Orthorhombic CoAg3 from first principles

This crystal was modelled from CoCu3 (Cmmm; itself made from NiCu3 by substitution) by replacing Cu by Ag.

We optimised the atoms and lattice with plane-wave PBEsol in VASP, keeping the symmetry. We then ran all-electron revPBE (FLEUR) on the result. For comparison we relaxed it with the machine-learned potential SevenNet-0.

Computing times, on virtual CPUs of a shared server
Method | k-points | One run
PBEsol (VASP) | 18×18×5 | not given
revPBE (FLEUR) | 18×18×5 | 8.2 min on 6 CPUs
SevenNet-0 | n/a | under 1 s on 1 CPU
One run is the wall time to compute the 4-atom cell from scratch, at fixed geometry with those k-points, plus any analysis of its bands, orbitals and charges, which differs between methods.

A machine-learned potential finds that this structure, once disturbed, distorts and gains at least 35 meV per atom. The density of states is a broadened average over interpolated bands, and can be 20% or more from the value at the Fermi level itself. The Fermi velocity is from interpolated bands, which at times puts it 10 to 20% too low. Bulk CoAg3 was computed with parallel spins. At its relaxed geometry under PBEsol, the lower of two antiparallel starts ends within 15 meV per magnetic atom, so the true order is left open.

The crystal is orthorhombic (Cmmm). Its primitive cell in POSCAR format:
CoAg3
1.0
1.4556 -2.2841 0
1.4556 2.2841 0
0 0 9.2175
Co Ag
1 3
Direct
0 0 0
0.5 0.5 0.7633
0 0 0.5
0.5 0.5 0.2367

Formation energy (eV/atom): PBEsol gives 0.300, SevenNet-0 gives 0.284
Spin moment per atom (μB): PBEsol gives 0.42, revPBE gives 0.42
Volume per atom (Å³): PBEsol gives 15.32, SevenNet-0 gives 16.20
Density of states at E_F (states/eV per atom): PBEsol gives 0.79, revPBE gives 0.71
Mean Fermi velocity (10⁵ m/s): PBEsol gives 4.1, revPBE gives 4.5

It has no band gap in PBEsol, and the states at the Fermi level are mainly Co d.

At 0 K, SevenNet-0 finds it unstable, with imaginary vibration at the zone centre (down to 46i cm⁻¹). In PBEsol it is unstable against its elements.